Monoclinic Cr2Mo5 from first principles

Cr2Mo5 was derived from V2Mo5 (C2/m) by replacing V by Cr.

r2SCAN: meta-GGA DFT, gave the structure
HSE06: hybrid DFT, relaxed for itself
PBEsol: plane-wave DFT, relaxed for itself

Computing times, on virtual CPUs of a shared AMD EPYC server
Method | k-points | One run
r2SCAN | 12×12×5 | 2 min on 1 CPU
PBEsol | 12×12×5 | 73 s on 1 CPU
r2SCAN+rVV10 | 12×12×5 | 53 s on 1 CPU
HSE06 | 10×10×4 | 58 s on 6 CPUs
One run is the wall time to compute the 7-atom cell from scratch, at fixed geometry with those k-points, plus any analysis of its bands, orbitals and charges, which differs between methods.

The properties listed below are for a state with no moment on Cr. HSE06 tends to make a metal's bands too wide and its moments too large, so a GGA is often nearer to measurement. The density of states is a broadened average over interpolated bands, and can be 20% or more from the value at the Fermi level itself.

data_Cr2Mo5
_symmetry_space_group_name_H-M 'C2/m'
_symmetry_Int_Tables_number 12
_cell_length_a 9.709
_cell_length_b 3.072
_cell_length_c 6.876
_cell_angle_alpha 90
_cell_angle_beta 98.26
_cell_angle_gamma 90
loop_
_atom_site_label
_atom_site_fract_x
_atom_site_fract_y
_atom_site_fract_z
Cr1 0.4289 0 0.2882
Mo1 0 0 0
Mo2 0.1386 0 0.4311
Mo3 0.7158 0 0.1447

At 0 K, PBEsol finds no imaginary vibration at the zone centre. In r2SCAN it is unstable against its elements.

Formation energy (eV/atom): r2SCAN gives 0.141, HSE06 gives 0.360, PBEsol gives 0.066
Volume per atom (Å³): r2SCAN gives 14.50, HSE06 gives 14.29, PBEsol gives 14.21
Bulk modulus (GPa): r2SCAN gives 268, HSE06 gives 284, PBEsol gives 275
Density of states at E_F (states/eV per atom): r2SCAN gives 0.62, HSE06 gives 0.46, PBEsol gives 0.68
Shear modulus (GPa): r2SCAN gives 118, HSE06 gives 135, PBEsol gives 117
Debye temperature from elasticity (K): r2SCAN gives 479, HSE06 gives 510, PBEsol gives 476

It has no band gap in r2SCAN, and the states at the Fermi level are mainly Mo d and Cr d. It has none in HSE06 either.